Computed properties of Fe3NiB4 (Pm)

This crystal was modelled from FeB (Pnma) by replacing 25% of the Fe by Ni in an ordered pattern.

How was it computed?
Structure relaxed by PBEsol in the program VASP. Relaxed separately: the machine-learned potential PET-OMat-S.

Computing times, on virtual CPUs of a shared server
Method | k-points | One run
PBEsol (VASP) | 7×13×10 | 4.3 min on 12 CPUs
PET-OMat-S | n/a | under 1 s on 1 CPU
One run is the wall time to compute the 8-atom cell from scratch, at fixed geometry with those k-points, plus any analysis of its bands, orbitals and charges, which differs between methods.

The density of states is a broadened average over interpolated bands, and can be 20% or more from the value at the Fermi level itself. The spins were started parallel, and another order may lie lower.

What does the calculation predict?
Property | PBEsol | PET-OMat-S
Formation energy (eV/atom) | −0.429 | −0.334
Spin moment per atom (μB) | 0.28 | n/a
Volume per atom (Å³) | 7.71 | 7.93
Bulk modulus (GPa) | n/a | 258
Density of states within 0.4 eV of E_F (states/eV per atom) | 0.65 | n/a

It has no band gap in PBEsol, and the states at the Fermi level are mainly Fe d.

What is known of its stability?
At 0 K, PET-OMat-S finds no imaginary vibration in a supercell of 64 atoms. Its PBEsol energy of mixing from FeB and NiB in the Pnma structure is −16 meV/atom.

Where are the atoms?
Monoclinic, Pm (No. 6), with a = 3.952 Å, b = 2.948 Å, c = 5.293 Å, β = 90.7°
B 1a (0.120, 0, 0.034), 1b (0.879, 1/2, 0.965), 1b (0.623, 1/2, 0.467), 1a (0.379, 0, 0.535)
Ni 1a (0.621, 0, 0.176)
Fe 1b (0.375, 1/2, 0.819), 1b (0.125, 1/2, 0.326), 1a (0.877, 0, 0.679)